Crystal record: PtRuF6 (P312)

This crystal was derived from NiRhF6 (P312) by replacing Rh by Ru, then replacing Ni by Pt. Under r2SCAN, the cell relaxed in another spin state than its last run found. The relaxed state has a net moment of 0.0 μB per cell, against 0.0, and lies 0.037 eV per cell higher. The last r2SCAN run on this cell left a force of 0.34 eV/Å and a stress of 1.5 GPa, so it isn't at rest in the electronic state that this run found.

How was it computed?
Structure relaxed by r2SCAN in the program VASP. Also run on that structure: optPBE-vdW (VASP). Relaxed separately: PBEsol (GPAW) and the machine-learned potential MACE-MPA-0.

Computing times, on virtual CPUs of a shared Intel Xeon server
Method | k-points | One run
r2SCAN (VASP) | 9×9×8 | not given
r2SCAN (GPAW) | 9×9×8 | 7.8 min on 8 CPUs
PBEsol (GPAW) | 9×9×8 | 2.7 min on 8 CPUs
optPBE-vdW (VASP) | 9×9×8 | not given
HSE06 (VASP) | 5×5×4 | not given
MACE-MPA-0 | n/a | under 1 s on 1 CPU
One run is the wall time to compute the 8-atom cell from scratch, at fixed geometry with those k-points, plus any analysis of its bands, orbitals and charges, which differs between methods.

r2SCAN tends to overstate a metal's moments. r2SCAN often misses the gap of magnetic compounds like this one. optPBE-vdW is a nonlocal van der Waals functional whose exchange was fitted to molecular dimers. The density of states is a broadened average over interpolated bands, and can be 20% or more from the value at the Fermi level itself. The spins were started parallel, and another order may lie lower.

Where are the atoms?
The crystal is trigonal (P312). Its primitive cell in POSCAR format:
PtRuF6
1.0
4.2156 2.4339 0
-4.2156 2.4339 0
0 0 4.6554
F Pt Ru
6 1 1
Direct
0.9887 0.3366 0.2546
0.6634 0.652 0.2546
0.348 0.0113 0.2546
0.6634 0.0113 0.7454
0.348 0.3366 0.7454
0.9887 0.652 0.7454
0 0 0
0.3333 0.6667 0.5

What is known of its stability?
At 0 K, MACE-MPA-0 finds it unstable against strain.

What does the calculation predict?
Property | r2SCAN | PBEsol | MACE-MPA-0 | optPBE-vdW
Formation energy (eV/atom) | −1.553 | −1.314 | n/a | n/a
Spin moment per atom (μB) | 0.00 | 0.01 | n/a | 0.00
Volume per atom (Å³) | 11.94 | 11.97 | 13.38 | n/a
Density of states at E_F (states/eV per atom) | 0.39 | 0.54 | n/a | 0.55

It has no band gap in r2SCAN, and the states at the Fermi level are mainly Ru d.